Relaxed structures: Sc4InAl2N7

In Sc4InAl2N7 at 4.5 GPa, every Al atom was replaced by B, Ga or Y. Each began in the structure of Sc4InAl2N7, and the atoms and the lattice relaxed at 4.5 GPa within its symmetry.

Sc4InB2N7 (R-3m), at 4.5 GPa, relaxed in r2SCAN (VASP):
{"group": "R-3m", "cell": {"a": 3.042, "c": 51.377}, "sites": [["B", "6c", 0, 0, 0.1462], ["In", "3a", 0, 0, 0], ["N", "3b", 0, 0, 0.5], ["N", "6c", 0, 0, 0.078], ["N", "6c", 0, 0, 0.2046], ["N", "6c", 0, 0, 0.3606], ["Sc", "6c", 0, 0, 0.281], ["Sc", "6c", 0, 0, 0.4371]]}

Sc4InB2N7 (R-3m), at 4.5 GPa, relaxed in PBEsol (VASP):
{"group": "R-3m", "cell": {"a": 3.02, "c": 51.028}, "sites": [["B", "6c", 0, 0, 0.1461], ["In", "3a", 0, 0, 0], ["N", "3b", 0, 0, 0.5], ["N", "6c", 0, 0, 0.0783], ["N", "6c", 0, 0, 0.2042], ["N", "6c", 0, 0, 0.3609], ["Sc", "6c", 0, 0, 0.2808], ["Sc", "6c", 0, 0, 0.4373]]}

Sc4InGa2N7 (R-3m), at 4.5 GPa, relaxed in r2SCAN (VASP):
{"group": "R-3m", "cell": {"a": 3.144, "c": 53.217}, "sites": [["Ga", "6c", 0, 0, 0.1442], ["In", "3a", 0, 0, 0], ["N", "3b", 0, 0, 0.5], ["N", "6c", 0, 0, 0.074], ["N", "6c", 0, 0, 0.211], ["N", "6c", 0, 0, 0.3592], ["Sc", "6c", 0, 0, 0.2838], ["Sc", "6c", 0, 0, 0.4318]]}

Sc4InGa2N7 (R-3m), at 4.5 GPa, relaxed in PBEsol (VASP):
{"group": "R-3m", "cell": {"a": 3.129, "c": 52.875}, "sites": [["Ga", "6c", 0, 0, 0.1441], ["In", "3a", 0, 0, 0], ["N", "3b", 0, 0, 0.5], ["N", "6c", 0, 0, 0.074], ["N", "6c", 0, 0, 0.2112], ["N", "6c", 0, 0, 0.3594], ["Sc", "6c", 0, 0, 0.2838], ["Sc", "6c", 0, 0, 0.4317]]}

Sc4InY2N7 (R-3m), at 4.5 GPa, relaxed in r2SCAN (VASP):
{"group": "R-3m", "cell": {"a": 3.268, "c": 55.696}, "sites": [["In", "3a", 0, 0, 0], ["N", "3b", 0, 0, 0.5], ["N", "6c", 0, 0, 0.0692], ["N", "6c", 0, 0, 0.2183], ["N", "6c", 0, 0, 0.3575], ["Sc", "6c", 0, 0, 0.2871], ["Sc", "6c", 0, 0, 0.4254], ["Y", "6c", 0, 0, 0.1408]]}

Sc4InY2N7 (R-3m), at 4.5 GPa, relaxed in PBEsol (VASP):
{"group": "R-3m", "cell": {"a": 3.245, "c": 55.248}, "sites": [["In", "3a", 0, 0, 0], ["N", "3b", 0, 0, 0.5], ["N", "6c", 0, 0, 0.0693], ["N", "6c", 0, 0, 0.2183], ["N", "6c", 0, 0, 0.3577], ["Sc", "6c", 0, 0, 0.287], ["Sc", "6c", 0, 0, 0.4254], ["Y", "6c", 0, 0, 0.1408]]}
